Relaxed structures: In2PAs

In In2PAs, every As atom was replaced by N or Sb. Each began in the structure of In2PAs, and the atoms and the lattice relaxed within its symmetry.

In2PAs (R3m), relaxed in PBEsol (VASP):
{"group": "R3m", "cell": {"a": 4.23, "c": 20.74}, "sites": [["As", "3a", 0, 0, 0.9996], ["In", "3a", 0, 0, 0.3775], ["In", "3a", 0, 0, 0.8726], ["P", "3a", 0, 0, 0.5003]]}

In2PN (R3m), relaxed in PBEsol (VASP):
{"group": "R3m", "cell": {"a": 3.819, "c": 19.145}, "sites": [["In", "3a", 0, 0, 0.3647], ["In", "3a", 0, 0, 0.8875], ["N", "3a", 0, 0, 0.0005], ["P", "3a", 0, 0, 0.4973]]}

In2PN (R3m), relaxed in PBE (GPAW):
{"group": "R3m", "cell": {"a": 3.871, "c": 19.334}, "sites": [["In", "3a", 0, 0, 0.3648], ["In", "3a", 0, 0, 0.8872], ["N", "3a", 0, 0, 0.0002], ["P", "3a", 0, 0, 0.4978]]}

In2PSb (R3m), relaxed in PBEsol (VASP):
{"group": "R3m", "cell": {"a": 4.378, "c": 21.574}, "sites": [["In", "3a", 0, 0, 0.3826], ["In", "3a", 0, 0, 0.8681], ["P", "3a", 0, 0, 0.5006], ["Sb", "3a", 0, 0, 0.9987]]}

In2PSb (R3m), held on the lattice of In2PAs, relaxed in PBEsol (VASP):
{"group": "R3m", "cell": {"a": 4.23, "c": 20.737}, "sites": [["In", "3a", 0, 0, 0.3831], ["In", "3a", 0, 0, 0.8672], ["P", "3a", 0, 0, 0.5019], ["Sb", "3a", 0, 0, 0.9979]]}
